Crystal record: BaGeAsP (I212121)

BaGeAsP was modelled from BaGeP2 (I-42d) by replacing 50% of the P by As in an ordered pattern.

The geometry is from r2SCAN (VASP, 520 eV cutoff) under symmetry constraints. Single-point runs followed with the hybrid HSE06 (PySCF).

Computing times, on virtual CPUs of a shared Intel Xeon server
Method | k-points | One run
r2SCAN (VASP) | 5×5×5 | not given
r2SCAN (GPAW) | 5×5×5 | 2 min on 2 CPUs
r2SCAN+D3(BJ) (GPAW) | 5×5×5 | 2.2 min on 2 CPUs
CAM-B3LYP (VASP) | 3×3×3 | not given
HSE06 (PySCF) | 3×3×3 | not given
One run is the wall time to compute the 8-atom cell from scratch, at fixed geometry with those k-points, plus any analysis of its bands, orbitals and charges, which differs between methods.

The formation energy's elemental references include orthorhombic P.

The crystal is orthorhombic (I212121). Its primitive cell in JSON:
{"lattice_angstrom": [[-3.6456, 3.6956, 4.0419], [3.6456, -3.6956, 4.0419], [3.6456, 3.6956, -4.0419]], "species": ["As", "As", "P", "P", "Ge", "Ge", "Ba", "Ba"], "fractional": [[0.375, 0.4659, 0.5909], [0.875, 0.7841, 0.4091], [0.5274, 0.125, 0.9024], [0.2226, 0.625, 0.0976], [0.4931, 0.4931, 0.0], [0.2569, 0.7569, 0.5], [0.9946, 0.9946, 0.0], [0.7554, 0.2554, 0.5]]}

Band gap (eV): r2SCAN gives 0.57, HSE06 gives 0.83
Formation energy (eV/atom): r2SCAN gives −0.708
Volume per atom (Å³): r2SCAN gives 27.23
Bulk modulus (GPa): r2SCAN gives 47

In r2SCAN the gap is indirect; the valence edge is mainly As p and P p. CAM-B3LYP typically makes a semiconductor's gap 2.5 eV too wide. The hybrid CAM-B3LYP in the program VASP disagrees on the band gap, giving 3.25 eV. Local-orbital PBEsol+D3(BJ) in the program SIESTA disagrees on the band gap, giving 0.00 eV.

At 0 K, PBEsol in the program GPAW finds no imaginary vibration at the zone centre, though the machine-learned potential MACE-MPA-0 finds it unstable, with imaginary vibration in a supercell of 64 atoms (down to 33i cm⁻¹). Its r2SCAN energy of mixing from BaGeP2 and BaGeAs2 in the I-42d structure is +6 meV/atom.